Trigonal Mg3ZnSi2O8 from first principles

The starting structure is that of Mg2SiO4 (P-3m1), with 1/4 of the Mg replaced by Zn in one ordered arrangement.

How was it computed?
VASP relaxed the cell in PBEsol, with PBE PAW potentials (O, Mg, Si, Zn), a 520 eV cutoff, Gaussian smearing of 0.02 eV. That geometry also served for the hybrid HSE06@PBE (GPAW). A copy was also relaxed with the machine-learned potential MACE-MPA-0+D3(BJ).

Computing times, on virtual CPUs of a shared Intel Xeon server
Method | k-points | One run
PBEsol (VASP) | 6×6×6 | not given
mBJ (VASP) | 6×6×6 | not given
HSE06@PBE (GPAW) | 3×3×3 | 3.4 min on 4 CPUs
MACE-MPA-0+D3(BJ) | n/a | under 1 s on 1 CPU
One run is the wall time to compute the 14-atom cell from scratch, at fixed geometry with those k-points, plus any analysis of its bands, orbitals and charges, which differs between methods.

What does the calculation predict?
Band gap (eV): PBEsol gives 3.99, HSE06@PBE gives 6.00
Formation energy (eV/atom): PBEsol gives −2.638, MACE-MPA-0+D3(BJ) gives −2.754
Volume per atom (Å³): PBEsol gives 10.45, MACE-MPA-0+D3(BJ) gives 10.58
Mean static permittivity: PBEsol gives 9.5
Bulk modulus (GPa): PBEsol gives 128, MACE-MPA-0+D3(BJ) gives 119
Harmonic-mean electron mass (m_e): PBEsol gives 0.385

In PBEsol the gap is indirect; the valence edge is mainly O p; the conduction edge is mainly O s and Zn s.

What is known of its stability?
At 0 K, PBEsol finds no imaginary vibration at the zone centre.

Where are the atoms?
The crystal is trigonal (P-3m1). Its primitive cell in fractional coordinates:
a, b, c = 5.935, 5.935, 4.798 Å; α, β, γ = 90°, 90°, 120°
O 0.3333 0.6667 0.2687
O 0.8122 0.1878 0.2231
O 0.6667 0.3333 0.7313
O 0.8122 0.6245 0.2231
O 0.3755 0.1878 0.2231
O 0.1878 0.8122 0.7769
O 0.1878 0.3755 0.7769
O 0.6245 0.8122 0.7769
Mg 0.5 0 0.5
Mg 0 0.5 0.5
Mg 0.5 0.5 0.5
Si 0.3333 0.6667 0.9303
Si 0.6667 0.3333 0.0697
Zn 0 0 0